Relaxed structures: Co2FeSi

In Co2FeSi, one Fe atom in 8 was replaced by Zr, Rh or Hf. All runs used one cell of 32 atoms, in which the atoms and the lattice relaxed.

Zr substituting for Fe in Co2FeSi (Fm-3m), 1 in 8, spin-polarized, relaxed in PBEsol:
{"group": "Fm-3m", "cell": {"a": 11.195}, "sites": [["Co", "32f", 0.1247, 0.1247, 0.3753], ["Co", "32f", 0.1297, 0.1297, 0.1297], ["Fe", "4b", 0, 0, 0.5], ["Fe", "24d", 0, 0.25, 0.25], ["Si", "8c", 0.25, 0.25, 0.25], ["Si", "24e", 0, 0, 0.2535], ["Zr", "4a", 0, 0, 0]]}

Zr substituting for Fe in Co2FeSi (Fm-3m), 1 in 8, spin-polarized, relaxed in HSE06:
{"group": "Fm-3m", "cell": {"a": 11.335}, "sites": [["Co", "32f", 0.1246, 0.1246, 0.3754], ["Co", "32f", 0.1288, 0.1288, 0.1288], ["Fe", "4b", 0, 0, 0.5], ["Fe", "24d", 0, 0.25, 0.25], ["Si", "8c", 0.25, 0.25, 0.25], ["Si", "24e", 0, 0, 0.2534], ["Zr", "4a", 0, 0, 0]]}

Rh substituting for Fe in Co2FeSi (Fm-3m), 1 in 8, spin-polarized, relaxed in PBEsol:
{"group": "Fm-3m", "cell": {"a": 11.13}, "sites": [["Co", "32f", 0.1237, 0.1237, 0.3763], ["Co", "32f", 0.1308, 0.1308, 0.1308], ["Fe", "4b", 0, 0, 0.5], ["Fe", "24d", 0, 0.25, 0.25], ["Rh", "4a", 0, 0, 0], ["Si", "8c", 0.25, 0.25, 0.25], ["Si", "24e", 0, 0, 0.2441]]}

Rh substituting for Fe in Co2FeSi (Fm-3m), 1 in 8, spin-polarized, relaxed in HSE06:
{"group": "Fm-3m", "cell": {"a": 11.256}, "sites": [["Co", "32f", 0.1248, 0.1248, 0.3752], ["Co", "32f", 0.1272, 0.1272, 0.1272], ["Fe", "4b", 0, 0, 0.5], ["Fe", "24d", 0, 0.25, 0.25], ["Rh", "4a", 0, 0, 0], ["Si", "8c", 0.25, 0.25, 0.25], ["Si", "24e", 0, 0, 0.2496]]}

Hf substituting for Fe in Co2FeSi (Fm-3m), 1 in 8, spin-polarized, relaxed in PBEsol:
{"group": "Fm-3m", "cell": {"a": 11.188}, "sites": [["Co", "32f", 0.1247, 0.1247, 0.3753], ["Co", "32f", 0.1294, 0.1294, 0.1294], ["Fe", "4b", 0, 0, 0.5], ["Fe", "24d", 0, 0.25, 0.25], ["Hf", "4a", 0, 0, 0], ["Si", "8c", 0.25, 0.25, 0.25], ["Si", "24e", 0, 0, 0.2528]]}

Hf substituting for Fe in Co2FeSi (Fm-3m), 1 in 8, spin-polarized, relaxed in HSE06:
{"group": "Fm-3m", "cell": {"a": 11.329}, "sites": [["Co", "32f", 0.1248, 0.1248, 0.3752], ["Co", "32f", 0.1286, 0.1286, 0.1286], ["Fe", "4b", 0, 0, 0.5], ["Fe", "24d", 0, 0.25, 0.25], ["Hf", "4a", 0, 0, 0], ["Si", "8c", 0.25, 0.25, 0.25], ["Si", "24e", 0, 0, 0.253]]}
